Relaxed structures from a DFT study of interstitial Ni in BN (F-43m)

They can include metastable forms and reference structures, such as a clean host or a free molecule. Learned potentials proposed many of the starting structures, and made any amorphous part.

A periodic cell (B64N64Ni, charge -1, net moment 1 μB), relaxed in r2SCAN with forces of up to 0.24 eV/Å left:
129
Lattice="-7.2194 0 7.2194 0 7.2194 7.2194 -7.2194 7.2194 0" pbc="T T T"
B -1.8 1.794 0.009
B -3.607 3.601 0.004
B -0.002 1.807 1.807
B -1.808 3.607 1.807
B -7.215 5.418 1.812
B -3.614 5.405 1.804
B -5.436 7.187 1.797
N -2.71 2.701 2.706
N -4.513 4.503 2.707
N -6.322 6.305 2.704
N -8.12 8.118 2.706
B -7.205 3.604 3.631
B -3.611 3.601 3.614
B -0.026 3.611 3.633
B -9.018 5.418 3.612
B -5.412 5.412 3.611
B -1.813 5.412 3.614
B -7.215 7.217 3.608
B -3.612 7.212 3.598
B -9.023 9.017 3.608
N -4.513 2.696 4.51
N -6.306 4.51 4.513
N -2.71 4.505 4.51
N -8.115 6.319 4.512
N -4.51 6.313 4.508
N -9.922 8.111 4.503
N -6.312 8.124 4.504
N -8.126 9.921 4.514
B -7.21 1.797 5.431
B -8.988 3.6 5.447
B -5.418 3.598 5.417
B -10.83 5.412 5.418
B -7.213 5.413 5.415
B -3.613 5.407 5.416
B -9.02 7.213 5.412
B -5.413 7.219 5.409
B -1.81 7.202 5.423
B -10.828 8.998 5.402
B -7.215 9.021 5.412
B -3.6 8.994 5.443
B -9.013 10.817 5.408
B -5.403 10.824 5.421
B -7.227 12.621 5.428
N -6.334 2.692 6.3
N -8.112 4.512 6.324
N -4.516 4.502 6.305
N -9.922 6.3 6.307
N -6.317 6.317 6.308
N -2.71 6.308 6.316
N -11.743 8.061 6.262
N -8.114 8.116 6.309
N -4.511 8.112 6.319
N -9.891 9.908 6.273
N -6.313 9.921 6.315
N -8.124 11.723 6.319
B -5.45 1.757 7.142
B -3.609 3.547 7.138
B -7.221 3.602 7.215
B -9.022 5.41 7.218
B -5.418 5.412 7.213
B -10.833 7.185 7.189
B -7.22 7.219 7.216
B -3.615 7.22 7.21
B -9.017 9.016 7.216
B -5.415 9.019 7.218
B -7.221 10.821 7.221
B -9.027 12.625 7.222
B -5.419 12.62 7.218
B -7.232 14.424 7.227
N -11.683 9.726 7.824
N -8.123 2.703 8.124
N -9.926 4.508 8.12
N -6.371 4.536 8.095
N -11.735 6.295 8.109
N -8.131 6.323 8.115
N -4.525 6.352 8.086
N -13.556 8.103 8.113
N -9.902 8.064 8.089
N -6.321 8.125 8.117
N -2.708 8.114 8.124
N -8.112 9.918 8.126
N -4.512 9.919 8.123
N -9.907 11.745 8.097
N -6.318 11.722 8.123
N -8.126 13.529 8.124
B -10.992 8.807 8.803
B -7.249 5.442 9.027
B -3.667 5.486 9.021
B -9.02 7.215 9.024
B -5.436 7.228 9.024
B -7.221 9.015 9.031
B -3.611 9.014 9.028
B -5.416 10.821 9.026
B -9.025 14.431 9.031
B -8.943 10.824 9.082
B -5.632 3.82 9.182
Ni -11.098 10.557 9.31
N -8.137 4.516 9.928
N -9.93 6.308 9.921
N -6.37 6.364 9.938
N -11.764 8.068 9.898
N -8.107 8.1 9.934
N -4.518 8.115 9.926
N -6.316 9.92 9.931
N -8.082 11.759 9.939
N -11.936 12.011 9.88
N -9.934 13.537 9.929
N -13.587 9.944 9.956
N -9.636 9.965 10.13
B -7.234 7.222 10.833
B -12.611 9.04 10.805
B -5.418 9.014 10.834
B -10.833 14.431 10.834
B -5.46 5.482 10.871
B -8.948 8.976 10.876
B -10.618 10.672 11.041
N -8.13 6.306 11.739
N -9.921 8.095 11.742
N -6.32 8.112 11.733
N -11.738 13.544 11.745
N -11.705 9.891 11.78
N -8.069 9.908 11.783
N -13.549 11.732 11.751
N -9.895 11.751 11.781
B -12.635 14.415 12.625
N -8.125 8.106 13.544
N -11.727 11.723 13.539
N -13.545 13.521 13.54
N -9.915 9.916 13.551

A periodic cell (B64N64Ni, charge -2), relaxed in r2SCAN with forces of up to 0.24 eV/Å left:
129
Lattice="-7.2194 0 7.2194 0 7.2194 7.2194 -7.2194 7.2194 0" pbc="T T T"
B -1.799 1.808 0.013
B -3.615 3.601 0.016
B -7.21 7.206 0.007
B -3.586 1.817 1.839
B -5.417 3.607 1.818
B -3.625 5.415 1.81
B -5.419 7.205 1.798
N -7.883 7.992 2.476
N -2.747 2.851 2.64
N -4.532 4.541 2.703
N -6.285 6.271 2.708
B -5.412 1.819 3.639
B -7.219 3.602 3.62
B -3.633 3.665 3.599
B -5.417 5.406 3.611
B -7.163 7.206 3.558
B -3.619 7.226 3.611
Ni -9.119 7.861 3.635
B -5.426 9.028 3.604
B -2.084 2.347 3.896
N -4.539 2.767 4.485
N -6.319 4.505 4.521
N -2.714 4.591 4.517
N -8.114 6.247 4.519
N -4.525 6.331 4.516
N -6.325 8.127 4.504
N -8.054 10.073 4.554
N -10.293 7.913 4.879
B -3.243 2.138 5.053
B -7.209 1.802 5.428
B -9.028 3.602 5.426
B -5.414 3.602 5.419
B -1.792 3.669 5.44
B -7.226 5.402 5.416
B -3.616 5.441 5.421
B -5.43 7.228 5.416
B -1.804 7.224 5.428
B -7.252 9.037 5.395
B -3.618 9.023 5.423
B -5.426 10.821 5.423
B -7.222 12.636 5.431
B -12.643 7.213 5.487
B -9.136 7.202 5.529
N -6.315 2.705 6.318
N -8.121 4.5 6.325
N -4.516 4.523 6.319
N -6.326 6.323 6.319
N -2.714 6.329 6.33
N -8.153 8.127 6.324
N -4.521 8.124 6.324
N -6.328 9.919 6.322
N -9.898 9.988 6.345
N -8.115 11.76 6.336
N -9.949 6.24 6.385
N -11.851 8.016 6.438
B -7.213 3.604 7.217
B -9.038 5.393 7.237
B -5.416 5.421 7.224
B -10.896 7.214 7.228
B -7.236 7.226 7.22
B -3.611 7.227 7.235
B -12.618 8.974 7.207
B -9.051 9.038 7.217
B -5.424 9.025 7.229
B -10.83 10.821 7.219
B -7.23 10.826 7.226
B -9.023 12.623 7.221
B -5.428 12.619 7.237
N -8.115 2.72 8.114
N -9.928 4.515 8.122
N -6.315 4.519 8.121
N -11.742 6.284 8.149
N -8.127 6.32 8.123
N -4.514 6.323 8.132
N -13.521 8.125 8.107
N -9.943 8.123 8.122
N -6.324 8.122 8.127
N -2.7 8.124 8.126
N -11.732 9.924 8.118
N -8.13 9.921 8.128
N -4.517 9.917 8.132
N -9.935 11.724 8.122
N -6.323 11.707 8.128
N -8.118 13.486 8.089
B -9.022 3.639 9.007
B -7.218 5.426 9.026
B -9.037 7.228 9.018
B -5.416 7.226 9.041
B -14.4 9.024 8.989
B -10.841 9.023 9.017
B -7.224 9.027 9.032
B -12.63 10.821 9.021
B -9.031 10.822 9.025
B -10.826 12.621 9.034
B -7.215 12.61 9.027
B -8.961 14.421 8.957
N -8.117 4.54 9.921
N -9.933 6.33 9.924
N -6.318 6.32 9.932
N -11.74 8.12 9.927
N -8.126 8.124 9.93
N -13.529 9.939 9.921
N -9.934 9.92 9.931
N -6.322 9.923 9.936
N -11.741 11.719 9.927
N -8.12 11.704 9.927
N -9.923 13.455 9.908
N -4.525 8.127 9.956
B -7.2 3.641 10.83
B -9.027 5.445 10.834
B -7.212 7.228 10.844
B -9.028 9.024 10.835
B -10.839 10.821 10.834
B -12.651 12.611 10.845
B -9.028 12.588 10.833
B -3.745 7.212 10.958
N -8.119 6.331 11.737
N -9.932 8.123 11.738
N -6.317 8.122 11.748
N -11.74 9.92 11.736
N -8.127 9.919 11.74
N -13.535 11.733 11.735
N -9.939 11.706 11.743
N -11.802 13.46 11.758
B -10.851 12.605 12.658
N -8.122 8.121 13.545
N -9.931 9.919 13.544
N -11.747 11.706 13.553
N -13.564 13.504 13.55

A periodic cell (B140N140Ni, charge +2, net moment 2 μB), relaxed in r2SCAN:
281
Lattice="0 -10.829 -7.2194 10.829 7.2194 0 7.2194 0 10.829" pbc="T T T"
N 0.899 -9.924 -6.314
N 2.705 -8.122 -6.317
N 9.923 -4.509 -6.314
B 3.607 -9.017 -5.405
B 1.798 -7.23 -5.421
B 5.418 -7.227 -5.416
B 7.227 -5.416 -5.415
B 9.024 -3.606 -5.412
B 10.823 -1.804 -5.412
N 4.567 -4.568 -4.566
N 2.705 -9.921 -4.507
N 0.898 -8.124 -4.512
N 4.513 -8.12 -4.509
N 2.705 -6.329 -4.522
N 6.329 -6.329 -4.512
N 8.123 -4.513 -4.511
N 6.329 -2.708 -4.522
N 9.924 -2.707 -4.51
B 3.744 -3.756 -3.744
B 1.8 -9.025 -3.606
B 3.61 -7.231 -3.608
B 7.228 -7.226 -3.606
B 1.779 -5.458 -3.633
B 5.453 -5.453 -3.603
B 9.026 -5.414 -3.604
B 7.232 -3.613 -3.61
B 10.826 -3.608 -3.604
B 9.024 -1.807 -3.61
B 10.817 -0.012 -3.613
N 2.705 -8.121 -2.705
N 6.319 -8.123 -2.706
N 4.522 -6.329 -2.704
N 8.125 -6.32 -2.704
N 2.71 -4.613 -2.71
N 6.329 -4.524 -2.705
N 9.926 -4.511 -2.705
Ni 2.707 -2.707 -2.709
N 4.614 -2.707 -2.703
N 8.122 -2.709 -2.705
N 11.729 -2.706 -2.705
N 6.329 -0.893 -2.707
N 9.922 -0.907 -2.706
N 8.122 0.903 -2.709
N 11.719 0.891 -2.707
B 3.607 -9.026 -1.802
B 5.423 -7.23 -1.798
B 3.633 -5.458 -1.779
B 7.233 -5.424 -1.797
B 10.83 -5.413 -1.803
B 5.459 -3.636 -1.778
B 9.028 -3.612 -1.801
B 12.631 -3.61 -1.803
B 7.232 -1.806 -1.801
B 10.827 -1.809 -1.803
B 5.453 0.038 -1.81
B 9.018 -0.009 -1.806
B 12.629 -0.013 -1.8
B 7.226 1.814 -1.808
B 10.79 1.767 -1.81
B 1.665 -3.741 -1.663
B 3.752 -1.673 -1.666
N 4.51 -8.121 -0.9
N 8.123 -8.12 -0.903
N 2.706 -6.327 -0.89
N 6.32 -6.32 -0.899
N 9.929 -6.318 -0.902
N 4.514 -4.516 -0.898
N 8.126 -4.515 -0.898
N 11.732 -4.512 -0.902
N 6.329 -2.71 -0.889
N 9.927 -2.709 -0.9
N 13.534 -2.707 -0.902
N 0.899 -0.899 -0.9
N 8.122 -0.905 -0.899
N 11.729 -0.905 -0.9
N 6.33 0.915 -0.9
N 9.914 0.89 -0.899
N 8.123 2.71 -0.901
N 9.915 4.515 -0.892
N 2.705 -2.708 -0.801
N 4.566 -0.848 -0.848
N 11.676 2.654 -0.848
B 5.406 -9.017 0.002
B 3.612 -7.23 0.011
B 7.222 -7.22 0.004
B 5.424 -5.426 0.012
B 9.03 -5.417 0.002
B 12.634 -5.413 -0.002
B 3.633 -3.635 0.045
B 7.234 -3.617 0.012
B 10.831 -3.612 0
B 14.434 -3.607 0
B 1.779 -1.779 0.044
B 5.453 -1.81 0.04
B 9.028 -1.81 0.003
B 12.634 -1.809 0.003
B 3.604 0.038 0.038
B 7.228 0.001 0.004
B 10.826 -0.011 0.004
B 5.418 1.814 0.002
B 9.017 1.803 0.004
B 12.637 1.767 0.039
B 7.219 3.613 0
B 10.79 3.616 0.038
B 9.013 5.421 0.008
N 6.314 -8.119 0.904
N 4.512 -6.319 0.906
N 8.123 -6.32 0.903
N 11.734 -6.317 0.901
N 2.707 -4.523 0.915
N 6.32 -4.516 0.906
N 9.929 -4.514 0.904
N 13.537 -4.512 0.901
N 4.522 -2.708 0.914
N 8.127 -2.71 0.908
N 11.732 -2.709 0.903
N 15.338 -2.703 0.902
N 2.705 -0.89 0.914
N 6.33 -0.9 0.916
N 9.926 -0.905 0.905
N 13.536 -0.905 0.906
N 4.514 0.916 0.915
N 8.122 0.902 0.905
N 11.729 0.891 0.915
N 6.319 2.708 0.902
N 9.915 2.707 0.915
N 8.12 4.514 0.905
N 11.719 4.514 0.915
B 7.21 -9.012 1.809
B 5.414 -7.22 1.808
B 9.024 -7.22 1.803
B 7.222 -5.421 1.806
B 10.831 -5.417 1.801
B 5.422 -3.616 1.815
B 9.028 -3.615 1.805
B 12.636 -3.61 1.801
B 16.232 -3.599 1.807
B 3.609 -1.802 1.817
B 7.229 -1.808 1.812
B 10.832 -1.808 1.803
B 14.439 -1.805 1.805
B 1.798 0.011 1.819
B 5.416 0.004 1.814
B 9.027 0 1.804
B 12.636 -0.009 1.812
B 7.22 1.805 1.805
B 10.827 1.804 1.813
B 14.443 1.795 1.818
B 9.017 3.613 1.814
B 12.631 3.609 1.818
B 10.819 5.422 1.819
N 6.314 -9.923 2.708
N 8.12 -8.121 2.708
N 6.317 -6.319 2.708
N 9.927 -6.322 2.703
N 4.513 -4.514 2.709
N 8.122 -4.517 2.706
N 11.734 -4.514 2.704
N 15.342 -4.51 2.705
N 6.317 -2.709 2.707
N 9.929 -2.71 2.708
N 13.54 -2.708 2.705
N 4.509 -0.9 2.707
N 8.125 -0.901 2.709
N 11.734 -0.905 2.708
N 15.341 -0.902 2.708
N 6.317 0.905 2.708
N 9.928 0.905 2.706
N 13.537 0.899 2.711
N 8.122 2.707 2.708
N 11.731 2.709 2.709
N 9.923 4.515 2.711
N 13.534 4.514 2.707
N 11.728 6.321 2.711
B 9.018 -9.015 3.617
B 7.215 -7.221 3.608
B 10.828 -7.226 3.601
B 5.413 -5.419 3.609
B 9.02 -5.427 3.597
B 12.638 -5.418 3.599
B 7.213 -3.617 3.599
B 10.834 -3.615 3.597
B 14.446 -3.608 3.601
B 18.037 -3.598 3.62
B 5.406 -1.806 3.603
B 9.026 -1.804 3.598
B 12.645 -1.803 3.599
B 16.243 -1.801 3.61
B 3.605 0.003 3.613
B 7.218 0.004 3.602
B 10.836 0.008 3.599
B 14.442 0 3.609
B 5.414 1.804 3.613
B 9.027 1.814 3.603
B 12.637 1.807 3.609
B 10.829 3.615 3.612
B 14.437 3.609 3.61
B 12.631 5.418 3.614
N 8.119 -6.32 4.51
N 11.735 -6.33 4.5
N 6.315 -4.515 4.509
N 9.927 -4.525 4.5
N 13.549 -4.515 4.5
N 4.508 -2.707 4.507
N 8.112 -2.709 4.5
N 11.744 -2.709 4.501
N 15.344 -2.706 4.509
N 6.304 -0.899 4.499
N 9.929 -0.892 4.501
N 13.54 -0.902 4.51
N 17.145 -0.902 4.512
N 4.509 0.905 4.512
N 8.121 0.915 4.5
N 11.735 0.905 4.509
N 15.341 0.902 4.511
N 9.93 2.711 4.509
N 13.536 2.709 4.51
N 11.732 4.514 4.511
N 13.535 6.319 4.512
B 10.824 -5.454 5.376
B 7.209 -5.425 5.404
B 5.402 -3.614 5.403
B 9.001 -3.635 5.371
B 12.672 -3.607 5.378
B 7.181 -1.809 5.375
B 10.855 -1.783 5.371
B 14.451 -1.801 5.405
B 5.403 0.004 5.411
B 9.03 0.038 5.376
B 12.645 0.01 5.404
B 16.242 -0.002 5.41
B 7.219 1.813 5.413
B 10.836 1.819 5.405
B 14.439 1.807 5.409
B 9.03 3.612 5.415
B 12.636 3.615 5.412
B 14.434 5.416 5.412
N 9.926 -2.708 6.215
N 8.119 -4.515 6.314
N 6.305 -2.707 6.304
N 11.735 -0.901 6.314
N 15.342 -0.901 6.315
N 8.067 -0.848 6.261
N 6.305 0.916 6.314
N 9.929 0.915 6.304
N 13.54 0.905 6.313
N 17.143 0.9 6.314
N 11.736 2.711 6.314
N 15.339 2.707 6.313
N 13.538 4.514 6.315
N 15.338 6.32 6.314
B 8.889 -1.663 7.081
B 7.176 -3.632 7.194
B 12.678 -1.782 7.196
B 7.181 0.039 7.222
B 10.854 0.043 7.193
B 14.449 0.008 7.213
B 9.024 1.818 7.216
B 12.645 1.818 7.212
B 16.233 1.798 7.212
B 10.833 3.613 7.217
B 14.438 3.613 7.214
B 16.23 5.419 7.215
N 8.02 -2.706 8.123
N 6.305 -0.89 8.12
N 9.924 -0.801 8.117
N 8.111 0.915 8.121
N 11.744 0.913 8.12
N 9.928 2.707 8.12
N 13.542 2.712 8.119
N 17.134 2.698 8.12
N 15.341 4.515 8.12
B 7.175 -1.779 9.047
B 9 0.044 9.046
B 10.832 1.816 9.023
B 12.636 3.613 9.019
B 16.232 3.611 9.025
B 14.437 5.417 9.021
N 9.926 0.913 9.936
N 11.734 2.707 9.923
N 13.539 4.512 9.924

A periodic cell (B140N140Ni), relaxed in r2SCAN:
281
Lattice="0 -10.829 -7.2194 10.829 7.2194 0 7.2194 0 10.829" pbc="T T T"
B 10.823 -3.608 -7.215
N 0.898 -9.926 -6.314
N 2.703 -8.122 -6.317
N 9.922 -4.51 -6.315
B 3.607 -9.019 -5.412
B 1.795 -7.228 -5.419
B 5.415 -7.221 -5.417
B 7.22 -5.415 -5.412
B 9.023 -3.612 -5.411
B 10.823 -1.809 -5.413
N 2.703 -9.924 -4.512
N 0.895 -8.126 -4.512
N 4.509 -8.118 -4.512
N 2.697 -6.328 -4.521
N 6.318 -6.32 -4.513
N 4.512 -4.544 -4.533
N 8.127 -4.518 -4.509
N 6.33 -2.719 -4.494
N 9.924 -2.71 -4.508
B 3.463 -3.785 -3.773
B 1.8 -9.025 -3.61
B 3.605 -7.222 -3.612
B 7.223 -7.22 -3.612
B 1.772 -5.444 -3.62
B 5.422 -5.428 -3.601
B 9.031 -5.418 -3.61
B 7.236 -3.629 -3.595
B 10.829 -3.611 -3.608
B 9.024 -1.809 -3.604
B 10.819 -0.009 -3.61
B 5.536 -1.819 -3.528
N 2.702 -8.121 -2.708
N 6.313 -8.118 -2.712
N 4.511 -6.321 -2.708
N 8.136 -6.328 -2.708
N 6.359 -4.557 -2.692
N 2.681 -4.549 -2.724
N 9.931 -4.516 -2.705
N 8.13 -2.714 -2.694
N 11.73 -2.708 -2.706
N 6.368 -0.867 -2.684
N 9.924 -0.906 -2.703
N 8.134 0.914 -2.703
N 11.717 0.891 -2.709
N 4.827 -2.7 -2.437
B 3.604 -9.022 -1.807
B 5.414 -7.221 -1.803
B 3.617 -5.425 -1.804
B 7.245 -5.44 -1.798
B 10.833 -5.418 -1.805
B 1.82 -3.596 -1.817
B 9.033 -3.618 -1.795
B 12.633 -3.61 -1.805
B 7.253 -1.808 -1.77
B 10.829 -1.807 -1.801
B 5.425 0.01 -1.796
B 9.033 0.005 -1.8
B 12.629 -0.002 -1.805
B 7.225 1.812 -1.803
B 10.83 1.81 -1.807
B 5.524 -3.698 -1.72
B 3.84 -1.951 -1.56
N 4.504 -8.118 -0.905
N 8.112 -8.113 -0.911
N 2.705 -6.318 -0.903
N 6.321 -6.328 -0.897
N 9.933 -6.323 -0.903
N 4.529 -4.55 -0.872
N 8.142 -4.527 -0.89
N 11.734 -4.514 -0.902
N 2.736 -2.734 -0.856
N 9.933 -2.711 -0.895
N 13.534 -2.707 -0.904
N 0.893 -0.898 -0.895
N 8.142 -0.897 -0.886
N 11.731 -0.903 -0.901
N 6.324 0.912 -0.897
N 9.932 0.909 -0.901
N 8.124 2.713 -0.902
N 11.738 2.718 -0.91
N 9.921 4.518 -0.9
N 6.399 -2.728 -0.826
N 4.554 -0.871 -0.835
B 5.402 -9.015 -0.002
B 3.606 -7.22 0.002
B 7.215 -7.221 0.001
B 5.42 -5.438 0.019
B 9.034 -5.425 0.004
B 12.636 -5.417 -0.002
B 3.624 -3.644 0.034
B 7.263 -3.621 0.04
B 10.834 -3.614 0.004
B 14.436 -3.608 -0.002
B 1.813 -1.8 0.005
B 5.468 -1.81 0.048
B 9.039 -1.806 0.013
B 12.633 -1.806 0.001
B 3.611 0.016 0.017
B 7.231 0.006 0.007
B 10.833 0.003 0.001
B 5.416 1.81 0.002
B 9.028 1.811 -0.001
B 12.636 1.807 -0.002
B 7.221 3.613 -0.001
B 10.832 3.617 -0.004
B 9.021 5.418 0.002
N 6.3 -8.112 0.903
N 4.509 -6.327 0.913
N 8.123 -6.325 0.903
N 11.735 -6.322 0.9
N 2.71 -4.526 0.916
N 6.327 -4.527 0.916
N 9.935 -4.52 0.906
N 13.537 -4.513 0.9
N 4.525 -2.716 0.916
N 8.15 -2.712 0.928
N 11.734 -2.71 0.904
N 15.335 -2.705 0.9
N 2.709 -0.898 0.906
N 6.339 -0.896 0.925
N 9.935 -0.9 0.908
N 13.534 -0.903 0.902
N 4.513 0.914 0.912
N 8.127 0.91 0.903
N 11.733 0.906 0.9
N 6.318 2.711 0.902
N 9.93 2.714 0.898
N 8.12 4.515 0.902
N 11.735 4.516 0.9
B 7.195 -9.007 1.803
B 5.407 -7.223 1.81
B 9.021 -7.227 1.801
B 7.22 -5.426 1.809
B 10.832 -5.424 1.801
B 5.419 -3.619 1.81
B 9.036 -3.618 1.814
B 12.636 -3.613 1.803
B 16.236 -3.605 1.806
B 3.611 -1.805 1.806
B 7.232 -1.806 1.816
B 10.834 -1.806 1.807
B 14.437 -1.806 1.804
B 1.802 0.002 1.806
B 5.416 0.007 1.81
B 9.028 0.005 1.803
B 12.635 0.001 1.804
B 7.22 1.81 1.802
B 10.832 1.811 1.799
B 14.438 1.795 1.814
B 9.026 3.615 1.8
B 12.635 3.611 1.804
B 10.83 5.418 1.802
N 6.307 -9.924 2.71
N 8.113 -8.121 2.708
N 6.313 -6.324 2.711
N 9.925 -6.331 2.697
N 4.511 -4.518 2.71
N 8.119 -4.524 2.702
N 11.734 -4.52 2.703
N 15.337 -4.511 2.708
N 6.311 -2.711 2.7
N 9.933 -2.712 2.71
N 13.538 -2.709 2.704
N 4.508 -0.899 2.703
N 8.123 -0.897 2.706
N 11.734 -0.902 2.705
N 15.337 -0.907 2.71
N 6.315 0.91 2.705
N 9.928 0.91 2.7
N 13.536 0.898 2.71
N 8.123 2.712 2.7
N 11.734 2.713 2.701
N 9.93 4.516 2.702
N 13.537 4.513 2.705
N 11.731 6.318 2.707
B 9.019 -9.021 3.612
B 7.213 -7.226 3.61
B 10.826 -7.229 3.602
B 5.409 -5.421 3.61
B 9.018 -5.435 3.592
B 12.635 -5.417 3.607
B 7.202 -3.617 3.591
B 10.829 -3.624 3.599
B 14.437 -3.61 3.612
B 5.405 -1.804 3.6
B 9.014 -1.807 3.597
B 12.643 -1.806 3.603
B 16.238 -1.808 3.613
B 3.605 0.003 3.607
B 7.213 0.007 3.601
B 10.831 0.01 3.598
B 14.439 -0.005 3.611
B 5.41 1.81 3.607
B 9.024 1.814 3.599
B 12.635 1.809 3.603
B 10.832 3.616 3.601
B 14.438 3.608 3.608
B 12.634 5.416 3.608
N 8.113 -6.327 4.508
N 11.73 -6.329 4.501
N 6.306 -4.519 4.506
N 9.913 -4.544 4.478
N 13.535 -4.512 4.516
N 4.508 -2.706 4.507
N 8.084 -2.714 4.473
N 11.741 -2.715 4.495
N 15.338 -2.711 4.517
N 6.297 -0.897 4.493
N 9.914 -0.894 4.489
N 13.542 -0.906 4.51
N 17.14 -0.908 4.514
N 4.504 0.907 4.507
N 8.112 0.914 4.496
N 11.734 0.916 4.496
N 15.338 0.898 4.513
N 9.929 2.719 4.495
N 13.537 2.709 4.509
N 11.734 4.514 4.509
N 13.535 6.319 4.51
B 8.957 -3.647 5.344
B 10.824 -1.81 5.331
B 7.201 -5.428 5.408
B 10.819 -5.446 5.383
B 5.408 -3.611 5.409
B 12.632 -3.609 5.42
B 7.187 -1.801 5.383
B 14.441 -1.807 5.42
B 5.402 0.006 5.405
B 9.008 0.019 5.391
B 12.644 0.015 5.401
B 16.239 -0.006 5.416
B 7.211 1.814 5.407
B 10.826 1.825 5.39
B 14.44 1.807 5.414
B 9.029 3.608 5.409
B 12.636 3.611 5.411
B 14.436 5.415 5.411
N 9.84 -2.792 6.144
N 8.093 -4.53 6.303
N 6.307 -2.705 6.307
N 8.058 -0.878 6.264
N 15.342 -0.904 6.322
N 11.742 -0.846 6.262
N 6.297 0.917 6.307
N 13.544 0.91 6.317
N 17.137 0.895 6.316
N 9.906 0.954 6.269
N 11.734 2.71 6.311
N 15.341 2.71 6.315
N 13.537 4.513 6.314
N 15.336 6.32 6.312
B 7.206 -3.609 7.21
B 8.863 -1.707 7.228
B 7.185 0.031 7.21
B 14.458 0.017 7.226
B 10.776 0.094 7.19
B 9.002 1.824 7.21
B 12.635 1.807 7.217
B 16.245 1.808 7.219
B 10.831 3.605 7.216
B 14.439 3.611 7.217
B 16.238 5.419 7.215
Ni 10.767 -2.028 7.497
N 9.72 -0.689 8.019
N 8.096 -2.692 8.121
N 6.306 -0.893 8.119
N 8.072 0.949 8.12
N 11.723 0.909 8.122
N 9.922 2.705 8.117
N 13.538 2.709 8.121
N 17.145 2.712 8.12
N 15.34 4.515 8.12
B 7.204 -1.794 9.034
B 8.982 0.045 9.035
B 10.823 1.806 9.027
B 12.635 3.608 9.023
B 16.242 3.615 9.023
B 14.438 5.416 9.023
N 9.921 0.915 9.937
N 11.732 2.706 9.924
N 13.538 4.512 9.926
